Relaxed structures: MoNi

In MoNi, every Mo atom was replaced by Mn, Fe, Nb or W. Each began in the structure of MoNi, and the atoms and the lattice relaxed within its symmetry.

MoNi (R-3m), unstable to distortion according to a learned potential, relaxed in LDA (SIESTA):
{"group": "R-3m", "cell": {"a": 2.622, "c": 12.79}, "sites": [["Mo", "3a", 0, 0, 0], ["Ni", "3b", 0, 0, 0.5]]}

NbNi (R-3m), unstable to distortion according to a learned potential, relaxed in PBEsol (VASP):
{"group": "R-3m", "cell": {"a": 2.741, "c": 13.065}, "sites": [["Nb", "3a", 0, 0, 0], ["Ni", "3b", 0, 0, 0.5]]}

NbNi (R-3m), unstable to distortion according to a learned potential, relaxed in LDA (SIESTA):
{"group": "R-3m", "cell": {"a": 2.715, "c": 12.908}, "sites": [["Nb", "3a", 0, 0, 0], ["Ni", "3b", 0, 0, 0.5]]}

WNi (R-3m), unstable to distortion according to a learned potential, relaxed in LDA (SIESTA):
{"group": "R-3m", "cell": {"a": 2.654, "c": 12.73}, "sites": [["Ni", "3b", 0, 0, 0.5], ["W", "3a", 0, 0, 0]]}

MnNi (R-3m), held on the lattice of MoNi, spin-polarized, relaxed in PBEsol (VASP):
{"group": "R-3m", "cell": {"a": 2.642, "c": 12.957}, "sites": [["Mn", "3a", 0, 0, 0], ["Ni", "3b", 0, 0, 0.5]]}

MnNi (R-3m), held on the lattice of MoNi, spin-polarized, relaxed in LDA (SIESTA):
{"group": "R-3m", "cell": {"a": 2.622, "c": 12.79}, "sites": [["Mn", "3a", 0, 0, 0], ["Ni", "3b", 0, 0, 0.5]]}
